Crystal record: Sc2HfNiCu2Al3 (Ima2)

This crystal was derived from Sc2HfNiCu2Al3 (Amm2) by rearranging the Sc and Hf atoms into a pattern of space group Ima2.

Structure relaxed by r2SCAN in the program VASP. Also run on that structure: vdW-DF3-opt2 (Quantum ESPRESSO). Relaxed separately: PBEsol (VASP).

Computing times, on virtual CPUs of a shared Intel Xeon server
Method | k-points | One run
r2SCAN (VASP) | 5×5×5 | not given
PBEsol (VASP) | 5×5×5 | not given
vdW-DF3-opt2 (Quantum ESPRESSO) | 5×5×5 | 6.9 min on 16 CPUs
One run is the wall time to compute the 18-atom cell from scratch, at fixed geometry with those k-points, plus any analysis of its bands, orbitals and charges, which differs between methods.

The properties listed below are for a state with no moment on Ni. vdW-DF3-opt2 is a nonlocal van der Waals functional of the third generation, whose exchange and kernel were fitted together to molecular dimers. The density of states is a broadened average over interpolated bands, and can be 20% or more from the value at the Fermi level itself. The k-mesh alone can make changes of about 3% in the density of states, so its trend here is hardly resolved.

The crystal is orthorhombic (Ima2). Its primitive cell in POSCAR format:
Sc2HfNiCu2Al3
1.0
0 0 -6.9102
-7.0362 0 0
3.5181 5.962 -3.4551
Al Sc Hf Ni Cu
6 4 2 2 4
Direct
0.9626 0.75 0
0.9626 0.25 0
0.4554 0.6311 0.7534
0.4554 0.1222 0.7534
0.2087 0.8689 0.2466
0.2087 0.3777 0.2466
0.2096 0.2942 0.5884
0.798 0.2058 0.4116
0.6115 0.0046 0.0091
0.6207 0.4954 0.9909
0.2086 0.7985 0.597
0.8056 0.7015 0.403
0.2059 0.0012 0.0023
0.2082 0.4988 0.9977
0.876 0.5987 0.6659
0.876 0.0672 0.6659
0.5419 0.9013 0.3341
0.5419 0.4328 0.3341

Property | r2SCAN | PBEsol | vdW-DF3-opt2
Formation energy (eV/atom) | −0.552 | −0.526 | n/a
Volume per atom (Å³) | 16.10 | 15.87 | n/a
Density of states within 0.4 eV of E_F (states/eV per atom) | 0.45 | 0.53 | 0.52

It has no band gap in r2SCAN. PBEsol in the program GPAW has no result, as it didn't converge within the allowed steps. The machine-learned potential MACE-MPA-0 has no result, as it relaxes the crystal to another structure.